Relaxed structures: ScIn2AlO6

One point defect at a time was put into ScIn2AlO6: Al-on-In antisite (6-fold site); In interstitial. The perfect cell has 30 atoms. Its lattice was held, and the atoms relaxed.

A neutral Al-on-In antisite (6-fold site) in ScIn2AlO6 (Cm), 30-atom cell, relaxed in PBE (VASP):
30
Lattice="-1.3457 3.2723 6.1026 -5.2108 1.6362 -6.1022 -6.5564 -4.9085 0.0004" pbc="T T T"
O -5.757 0.029 -4.657
Sc -10.038 -1.623 -4.125
O -7.997 -1.508 -3.652
O -10.259 0.035 -2.662
O -9.851 -3.268 -2.507
In -8.172 0.001 -1.972
O -6.088 0.056 -1.736
O -6.095 3.233 -1.712
Al -8.251 -3.283 -1.522
In -5.219 -1.699 -1.254
In -11.745 0.051 -1.196
In -4.937 1.644 -1.218
O -8.408 -1.754 -0.522
O -1.889 0.109 -0.517
O -8.47 1.641 -0.536
O -4.719 -1.653 0.721
O -11.215 0.01 0.775
O -4.658 1.64 0.783
Al -8.002 1.671 1.226
Al -7.988 -1.673 1.279
Al -1.437 0.006 1.274
O -7.089 -3.296 1.5
O -7.152 -0.003 1.46
Sc -4.992 -0.009 1.918
Sc -4.848 3.268 1.976
O -9.352 -1.745 2.468
O -2.816 -0.005 2.491
O -5.053 1.6 3.426
In -2.968 1.64 4.13
O -7.783 -0.024 4.371

A neutral In interstitial in ScIn2AlO6 (Cm), 30-atom cell, relaxed in PBE (VASP):
31
Lattice="-1.3457 3.2723 6.1026 -5.2108 1.6362 -6.1022 -6.5564 -4.9085 0.0004" pbc="T T T"
O -6.176 0.024 -4.865
Sc -10.32 -1.747 -3.889
O -8.131 -1.652 -3.787
O -3.53 1.565 -2.583
O -10.181 -0.13 -2.496
In -7.903 -3.271 -2.239
In -8.081 0.04 -2.169
O -5.958 0.093 -2.236
O -6.041 3.091 -1.782
In -11.785 -0.073 -1.086
In -5.168 -1.499 -0.976
In -4.981 1.49 -0.954
O -7.622 -1.637 -0.706
O -1.643 0.108 -0.745
O -8.564 1.593 -0.729
In -9.908 -1.744 0.529
O -11.454 -0.157 0.96
Al -8.194 1.638 1.01
Al -7.301 -1.659 1.149
O -5.412 -1.613 1.108
Al -1.654 0.048 1.061
O -5.092 1.799 1.179
O -7.196 0.193 1.352
O -7.115 -3.492 1.458
O -3.016 0.055 2.305
Sc -5.798 3.329 2.343
O -8.829 -1.65 2.395
Sc -5.317 0.126 2.381
O -4.977 1.813 3.645
O -7.042 0.038 4.046
In -2.885 1.645 4.008
